Relaxed structures: TaTiNbMo3

The Ti and Ta atoms of TaTiNbMo3 were arranged in different patterns on the sites that they share. All patterns used one cell of 12 atoms with 4 of these sites, and the atoms and the lattice relaxed.

TaTiNbMo3 (P2/m), relaxed in r2SCAN (VASP):
{"group": "P2/m", "cell": {"a": 6.465, "b": 3.197, "c": 10.039, "beta": 107.64}, "sites": [["Mo", "1a", 0, 0, 0], ["Mo", "1h", 0.5, 0.5, 0.5], ["Mo", "2m", 0.1742, 0, 0.3353], ["Mo", "2n", 0.3253, 0.5, 0.1654], ["Nb", "1d", 0.5, 0, 0], ["Nb", "1f", 0, 0.5, 0.5], ["Ta", "2n", 0.1578, 0.5, 0.8315], ["Ti", "2m", 0.3483, 0, 0.6654]]}

TaTiNbMo3 (P2/m), relaxed in PBEsol (VASP):
{"group": "P2/m", "cell": {"a": 6.399, "b": 3.168, "c": 9.981, "beta": 107.82}, "sites": [["Mo", "1a", 0, 0, 0], ["Mo", "1h", 0.5, 0.5, 0.5], ["Mo", "2m", 0.1737, 0, 0.3349], ["Mo", "2n", 0.3269, 0.5, 0.1662], ["Nb", "1d", 0.5, 0, 0], ["Nb", "1f", 0, 0.5, 0.5], ["Ta", "2n", 0.1591, 0.5, 0.8316], ["Ti", "2m", 0.3461, 0, 0.665]]}

TaTiNbMo3 (Cm), relaxed in r2SCAN (VASP):
{"group": "Cm", "cell": {"a": 10.16, "b": 3.199, "c": 6.464, "beta": 109.68}, "sites": [["Mo", "2a", 0.1644, 0.5, 0.8377], ["Mo", "2a", 0.3343, 0, 0.1588], ["Mo", "2a", 0.4999, 0.5, 0.9998], ["Nb", "2a", 0.001, 0, 0.5024], ["Ta", "2a", 0.167, 0.5, 0.3223], ["Ti", "2a", 0.3335, 0, 0.679]]}

TaTiNbMo3 (Cm), relaxed in PBEsol (VASP):
{"group": "Cm", "cell": {"a": 10.072, "b": 3.171, "c": 6.396, "beta": 109.39}, "sites": [["Mo", "2a", 0.1652, 0.5, 0.8371], ["Mo", "2a", 0.3339, 0, 0.1593], ["Mo", "2a", 0.4996, 0.5, 0.9991], ["Nb", "2a", 0.0007, 0, 0.5025], ["Ta", "2a", 0.1668, 0.5, 0.3241], ["Ti", "2a", 0.3338, 0, 0.6778]]}

TaTiNbMo3 (P21/m), relaxed in PBEsol (VASP):
{"group": "P2_1/m", "cell": {"a": 6.408, "b": 3.172, "c": 9.984, "beta": 107.93}, "sites": [["Mo", "2e", 0.0758, 0.25, 0.9169], ["Mo", "2e", 0.2499, 0.25, 0.2484], ["Mo", "2e", 0.423, 0.25, 0.5856], ["Nb", "2e", 0.2531, 0.75, 0.7535], ["Ta", "2e", 0.0916, 0.75, 0.4159], ["Ti", "2e", 0.4038, 0.75, 0.0833]]}
